Relaxed structures: Be2Ge2P3Sb

In Be2Ge2P3Sb, a fraction x of the Ge atoms was replaced by Si. Every composition used one cell of 8 atoms with 2 of these sites, and the atoms and the lattice relaxed.

Be2Ge2P3Sb (C2), relaxed in PBEsol (GPAW):
{"group": "C2", "cell": {"a": 11.937, "b": 5.336, "c": 5.341, "beta": 116.45}, "sites": [["Be", "4c", 0.1345, 0.9873, 0.8612], ["Ge", "4c", 0.1295, 0.5266, 0.395], ["P", "2b", 0, 0.7911, 0.5], ["P", "4c", 0.2494, 0.258, 0.774], ["Sb", "2a", 0, 0.2195, 0]]}

Be2Ge2P3Sb (C2), relaxed in PBEsol+SOC (our DFT code):
{"group": "C2", "cell": {"a": 11.914, "b": 5.327, "c": 5.331, "beta": 116.43}, "sites": [["Be", "4c", 0.1346, 0.9869, 0.8609], ["Ge", "4c", 0.1296, 0.5271, 0.3956], ["P", "2b", 0, 0.7913, 0.5], ["P", "4c", 0.2494, 0.258, 0.7741], ["Sb", "2a", 0, 0.219, 0]]}

Be2Ge2P3Sb (C2), relaxed in SCAN+rVV10 (VASP):
{"group": "C2", "cell": {"a": 11.926, "b": 5.331, "c": 5.341, "beta": 116.52}, "sites": [["Be", "4c", 0.1341, 0.987, 0.8608], ["Ge", "4c", 0.1304, 0.5272, 0.3974], ["P", "2b", 0, 0.7889, 0.5], ["P", "4c", 0.2496, 0.2573, 0.7723], ["Sb", "2a", 0, 0.2225, 0]]}

Be2Ge2P3Sb (C2), relaxed in SCAN (VASP):
{"group": "C2", "cell": {"a": 11.946, "b": 5.341, "c": 5.35, "beta": 116.51}, "sites": [["Be", "4c", 0.134, 0.9871, 0.8609], ["Ge", "4c", 0.1303, 0.5271, 0.3973], ["P", "2b", 0, 0.7886, 0.5], ["P", "4c", 0.2496, 0.2574, 0.7721], ["Sb", "2a", 0, 0.2227, 0]]}

Be2Ge2P3Sb (C2), relaxed in r2SCANh (VASP):
{"group": "C2", "cell": {"a": 11.942, "b": 5.344, "c": 5.35, "beta": 116.45}, "sites": [["Be", "4c", 0.134, 0.9875, 0.861], ["Ge", "4c", 0.1299, 0.5266, 0.396], ["P", "2b", 0, 0.7865, 0.5], ["P", "4c", 0.2496, 0.2581, 0.7703], ["Sb", "2a", 0, 0.2234, 0]]}

Be2SiGeP3Sb (P1), relaxed in PBEsol (GPAW):
8
Lattice="5.9053 -2.6459 -0.0126 5.9098 2.656 -0.0063 -2.3509 0.0036 4.7594" pbc="T T T"
Sb 5.914 -1.45 0.027
Be 9.9 -0.061 0.64
P 2.387 -1.309 1.09
Si 6.517 0.152 1.879
P 4.775 1.515 2.35
Ge 2.955 0.146 2.869
P 7.023 -1.237 3.633
Be -0.441 -0.065 4.091

Be2SiGeP3Sb (P1), relaxed in r2SCAN (our DFT code):
8
Lattice="5.9238 -2.6556 -0.0137 5.9283 2.6657 -0.0085 -2.3595 0.0027 4.7774" pbc="T T T"
Sb 5.931 -1.44 0.024
Be 9.936 -0.06 0.641
P 2.389 -1.313 1.106
Si 6.538 0.152 1.885
P 4.786 1.503 2.359
Ge 2.962 0.145 2.877
P 7.053 -1.244 3.632
Be -0.448 -0.064 4.106

Be2SiGeP3Sb (P1), relaxed in PBEsol+SOC (our DFT code):
8
Lattice="5.8951 -2.6418 -0.0116 5.8993 2.6514 -0.0059 -2.3462 0.0033 4.7515" pbc="T T T"
Sb 5.903 -1.451 0.028
Be 9.881 -0.063 0.642
P 2.385 -1.306 1.087
Si 6.506 0.153 1.879
P 4.765 1.514 2.347
Ge 2.95 0.148 2.862
P 7.011 -1.237 3.629
Be -0.437 -0.067 4.084

Be2SiGeP3Sb (P1), relaxed in SCAN+rVV10 (VASP):
8
Lattice="5.9024 -2.6446 -0.0161 5.907 2.6548 -0.007 -2.3515 0.0062 4.7571" pbc="T T T"
Sb 5.911 -1.439 0.02
Be 9.899 -0.061 0.641
P 2.382 -1.31 1.096
Si 6.514 0.155 1.879
P 4.771 1.503 2.352
Ge 2.946 0.151 2.857
P 7.025 -1.235 3.621
Be -0.441 -0.063 4.087

Be2SiGeP3Sb (P1), relaxed in SCAN (VASP):
8
Lattice="5.9115 -2.6487 -0.0161 5.9161 2.6588 -0.0067 -2.3549 0.0064 4.7645" pbc="T T T"
Sb 5.92 -1.439 0.021
Be 9.915 -0.061 0.643
P 2.385 -1.312 1.099
Si 6.524 0.155 1.882
P 4.779 1.503 2.355
Ge 2.951 0.15 2.861
P 7.037 -1.236 3.625
Be -0.443 -0.062 4.094

Be2SiGeP3Sb (P1), relaxed in r2SCANh (VASP):
8
Lattice="5.9109 -2.6501 -0.0139 5.9155 2.6605 -0.0082 -2.3544 0.003 4.7688" pbc="T T T"
Sb 5.918 -1.434 0.023
Be 9.915 -0.06 0.64
P 2.382 -1.31 1.109
Si 6.525 0.152 1.883
P 4.776 1.495 2.355
Ge 2.955 0.146 2.869
P 7.041 -1.241 3.621
Be -0.447 -0.064 4.099

Be2Si2P3Sb (C2), relaxed in PBEsol+SOC (our DFT code):
{"group": "C2", "cell": {"a": 11.682, "b": 5.258, "c": 5.267, "beta": 116.29}, "sites": [["Be", "4c", 0.1342, 0.9861, 0.8608], ["P", "2b", 0, 0.7785, 0.5], ["P", "4c", 0.2496, 0.2591, 0.7628], ["Sb", "2a", 0, 0.2308, 0], ["Si", "4c", 0.1309, 0.5274, 0.3983]]}
